Relaxed structures from a DFT study of Na on Ti's site in PbTiO3 (P4mm)

They can include metastable forms and reference structures, such as a clean host or a free molecule. Learned potentials proposed many of the starting structures, and made any amorphous part.

A periodic cell (NaO36Pb12Ti11, charge -2, net moment 1 μB), relaxed in DD-RSH-CAM:
60
Lattice="7.6846 -3.8423 4.4826 3.8423 7.6846 -4.4826 -3.8423 7.6846 4.4826" pbc="T T T"
Pb 3.889 7.751 -4.282
O 3.819 5.706 -2.832
Ti 5.754 5.74 -2.38
O 1.952 1.944 -0.684
O 1.92 5.814 -0.701
O 5.792 5.775 -0.657
O 1.915 9.589 -0.627
Pb 7.673 3.843 0.1
Pb -0.004 7.656 0.125
Pb -0.02 11.533 0.101
Pb 3.847 11.573 0.144
Pb 0.064 3.797 0.21
Pb 3.793 3.789 0.218
Pb 3.888 7.673 0.153
Pb 7.686 7.675 0.201
O 1.926 -0.197 1.557
O -0.199 1.92 1.576
O 4.058 1.929 1.578
O 7.685 1.893 1.624
O 1.936 4.05 1.583
O 7.668 5.797 1.623
O 1.927 7.691 1.618
O -0.002 9.607 1.638
O 1.943 11.5 1.582
O 5.801 -0.024 1.694
O 9.543 3.824 1.654
O 5.832 3.867 1.72
O -0.01 5.8 1.691
O 3.882 5.819 1.72
O 3.838 9.583 1.681
O 5.796 7.658 1.767
Ti 9.602 1.924 2.084
Ti 9.579 5.746 2.128
Ti 1.93 9.599 2.07
Ti 5.766 9.613 2.118
Na 1.927 1.923 2.197
Ti 5.798 1.925 2.166
Ti 1.924 5.791 2.159
Ti 5.761 5.752 2.176
O 5.661 -1.884 3.832
O -1.849 5.651 3.844
O 1.977 9.608 3.769
O 5.763 1.933 3.894
O 1.926 5.744 3.885
O 5.787 5.734 3.894
O 5.715 9.594 3.855
O 1.96 1.884 4.391
Pb 3.826 7.699 4.603
Pb 3.828 3.825 4.664
Pb -0.045 7.761 4.684
O 5.705 0.021 6.137
O 0.022 5.686 6.117
O 5.742 7.668 6.115
O 5.763 3.843 6.165
O 1.935 3.853 6.215
O 3.845 5.734 6.163
O 3.869 1.943 6.252
Ti 5.777 1.909 6.622
Ti 1.913 5.778 6.611
Ti 5.768 5.766 6.57
